Relaxed structures: TaV2

Films of TaV2 with (10-10) faces were cut to different thicknesses. Each has the bulk's composition, and bare surfaces. The in-plane lattice was held at the bulk's, and all atoms relaxed.

TaV2 (P63/mmc), relaxed in r2SCAN:
{"group": "P6_3/mmc", "cell": {"a": 5.068, "c": 8.043}, "sites": [["Ta", "4f", "1/3", "2/3", 0.0619], ["V", "2a", 0, 0, 0], ["V", "6h", 0.1698, 0.3396, 0.75]]}

TaV2 (P63/mmc), relaxed in PBEsol:
{"group": "P6_3/mmc", "cell": {"a": 5.03, "c": 8.001}, "sites": [["Ta", "4f", "1/3", "2/3", 0.0619], ["V", "2a", 0, 0, 0], ["V", "6h", 0.1697, 0.3394, 0.75]]}

The (10-10) surface of TaV2 (P63/mmc), 4.4 Å film, relaxed in r2SCAN:
12
Lattice="5.069 0 0 0 8.0409 0 0 0 15.9564" pbc="T T F"
V 2.535 2.01 6.547
Ta 0 0.615 6.746
Ta 0 3.405 6.746
V 1.196 6.031 7.075
V 3.873 6.031 7.075
V 2.535 0 7.978
V 2.535 4.02 7.978
V 1.196 2.01 8.881
V 3.873 2.01 8.881
Ta 0 4.636 9.21
Ta 0 7.426 9.21
V 2.535 6.031 9.41

The (10-10) surface of TaV2 (P63/mmc), 4.4 Å film, relaxed in PBEsol:
12
Lattice="5.0296 0 0 0 8.0009 0 0 0 15.9564" pbc="T T F"
V 2.515 2 6.567
Ta 0 0.617 6.758
Ta 0 3.384 6.758
V 1.187 6.001 7.063
V 3.842 6.001 7.063
V 2.515 0 7.978
V 2.515 4 7.978
V 1.187 2 8.894
V 3.842 2 8.894
Ta 0 4.617 9.198
Ta 0 7.384 9.198
V 2.515 6.001 9.389

The (10-10) surface of TaV2 (P63/mmc), 8.7 Å film, relaxed in r2SCAN:
24
Lattice="5.069 0 0 0 8.0409 0 0 0 20.312" pbc="T T F"
V 2.535 2.01 6.473
Ta 0 0.603 6.701
Ta 0 3.418 6.701
V 1.14 6.031 7.175
V 3.929 6.031 7.175
V 2.535 0.002 7.925
V 2.535 4.019 7.925
V 1.266 2.01 8.765
V 3.803 2.01 8.765
Ta 0 4.5 9.424
V 2.535 6.031 9.38
Ta 0 7.561 9.424
Ta 2.535 0.48 10.888
V 0 2.01 10.932
Ta 2.535 3.541 10.888
V 1.269 6.031 11.547
V 3.8 6.031 11.547
V 0 4.022 12.387
V 0 8.039 12.387
V 1.394 2.01 13.137
V 3.675 2.01 13.137
Ta 2.535 4.623 13.611
Ta 2.535 7.438 13.611
V 0 6.031 13.839

The (10-10) surface of TaV2 (P63/mmc), 8.7 Å film, relaxed in PBEsol:
24
Lattice="5.0296 0 0 0 8.0009 0 0 0 20.312" pbc="T T F"
V 2.515 2 6.505
Ta 0 0.595 6.736
Ta 0 3.405 6.736
V 1.123 6.001 7.202
V 3.906 6.001 7.202
V 2.515 0.005 7.943
V 2.515 3.995 7.943
V 1.256 2 8.788
V 3.774 2 8.788
Ta 0 4.477 9.433
V 2.515 6.001 9.385
Ta 0 7.524 9.433
Ta 2.515 0.477 10.879
V 0 2 10.927
Ta 2.515 3.524 10.879
V 1.259 6.001 11.524
V 3.771 6.001 11.524
V 0 4.006 12.369
V 0 7.996 12.369
V 1.392 2 13.11
V 3.638 2 13.11
Ta 2.515 4.596 13.576
Ta 2.515 7.406 13.576
V 0 6.001 13.807

The (10-10) surface of TaV2 (P63/mmc), 13.1 Å film, relaxed in r2SCAN:
36
Lattice="5.069 0 0 0 8.0409 0 0 0 24.6677" pbc="T T F"
V 2.535 2.01 6.455
Ta 0 0.602 6.688
Ta 0 3.418 6.688
V 1.138 6.031 7.161
V 3.931 6.031 7.161
V 2.535 4.031 7.907
V 2.535 8.03 7.907
V 1.271 2.01 8.746
V 3.798 2.01 8.746
Ta 0 4.513 9.4
V 2.535 6.031 9.4
Ta 0 7.548 9.4
Ta 2.535 0.486 10.861
V 0 2.01 10.875
Ta 2.535 3.535 10.861
V 1.294 6.031 11.59
V 3.775 6.031 11.59
V 0 0 12.334
V 0 4.02 12.334
V 1.294 2.01 13.078
V 3.775 2.01 13.078
Ta 2.535 4.506 13.807
V 0 6.031 13.793
Ta 2.535 7.555 13.807
Ta 0 0.493 15.268
V 2.535 2.01 15.268
Ta 0 3.528 15.268
V 1.271 6.031 15.922
V 3.798 6.031 15.922
V 2.535 0.01 16.761
V 2.535 4.01 16.761
V 1.138 2.01 17.507
V 3.931 2.01 17.507
Ta 0 4.623 17.98
Ta 0 7.439 17.98
V 2.535 6.031 18.213

The (10-10) surface of TaV2 (P63/mmc), 13.1 Å film, relaxed in PBEsol:
36
Lattice="5.0296 0 0 0 8.0009 0 0 0 24.6677" pbc="T T F"
V 2.515 2 6.505
Ta 0 0.594 6.738
Ta 0 3.407 6.738
V 1.126 6.001 7.196
V 3.904 6.001 7.196
V 2.515 4.008 7.944
V 2.515 7.993 7.944
V 1.26 2 8.782
V 3.769 2 8.782
Ta 0 4.494 9.425
V 2.515 6.001 9.416
Ta 0 7.507 9.425
Ta 2.515 0.48 10.873
V 0 2 10.882
Ta 2.515 3.52 10.873
V 1.285 6.001 11.597
V 3.745 6.001 11.597
V 0 0 12.334
V 0 4 12.334
V 1.285 2 13.071
V 3.745 2 13.071
Ta 2.515 4.48 13.794
V 0 6.001 13.786
Ta 2.515 7.521 13.794
Ta 0 0.494 15.243
Ta 0 3.507 15.243
V 2.515 2 15.251
V 1.26 6.001 15.886
V 3.769 6.001 15.886
V 2.515 0.008 16.724
V 2.515 3.993 16.724
V 1.126 2 17.472
V 3.904 2 17.472
Ta 0 4.594 17.929
Ta 0 7.407 17.929
V 2.515 6.001 18.163
